Cubic BaAu4Sn from first principles

BaAu4Sn was derived from CaAu4Sn (F-43m) by replacing Ca by Ba.

How was it computed?
VASP relaxed the cell in r2SCAN, with PBE PAW potentials (Sn_d, Ba_sv_GW, Au), a 520 eV cutoff, Gaussian smearing of 0.1 eV. That geometry also served for RPA@r2SCAN (VASP). A copy was also relaxed with PBEsol (VASP) and the machine-learned potential PET-OMat-S.

Computing times, on virtual CPUs of a shared AMD EPYC server
Method | k-points | One run
r2SCAN (VASP) | 9×9×9 | not given
r2SCAN (GPAW) | 9×9×9 | 1.9 min on 4 CPUs
PBEsol (VASP) | 9×9×9 | not given
MS0 (VASP) | 9×9×9 | not given
HSE06 (VASP) | 8×8×8 | not given
RPA@r2SCAN (VASP) | n/a | not given
PET-OMat-S | n/a | under 1 s on 1 CPU
One run is the wall time to compute the 6-atom cell from scratch, at fixed geometry with those k-points, plus any analysis of its bands, orbitals and charges, which differs between methods. HSE06 (VASP) takes its exact exchange from every second k-point along each axis. The RPA's time for a cell covers about twenty starts of its program, on the primitive cell and several k-meshes, which count as one run.

The RPA's numerical error is about 5 meV per atom in a crystal with a clear gap and 15 in one without, or at times three times that, so it doesn't resolve smaller differences.

Where are the atoms?
The crystal is cubic (F-43m). Its primitive cell in POSCAR format:
BaAu4Sn
1.0
0 4.0763 4.0763
4.0763 0 4.0763
4.0763 4.0763 0
Ba Sn Au
1 1 4
Direct
0 0 0
0.75 0.75 0.75
0.3756 0.8731 0.3756
0.3756 0.3756 0.8731
0.3756 0.3756 0.3756
0.8731 0.3756 0.3756

What does the calculation predict?
Property | Method and value
Formation energy (eV/atom) | r2SCAN gives −0.366, PBEsol gives −0.376, RPA@r2SCAN gives −0.360, PET-OMat-S gives −0.385
Volume per atom (Å³) | r2SCAN gives 22.58, PBEsol gives 21.68, PET-OMat-S gives 23.31
Bulk modulus (GPa) | PET-OMat-S gives 78

It has no band gap in r2SCAN. It has none in HSE06 either.

What is known of its stability?
At 0 K, PET-OMat-S finds no imaginary vibration in a supercell of 48 atoms.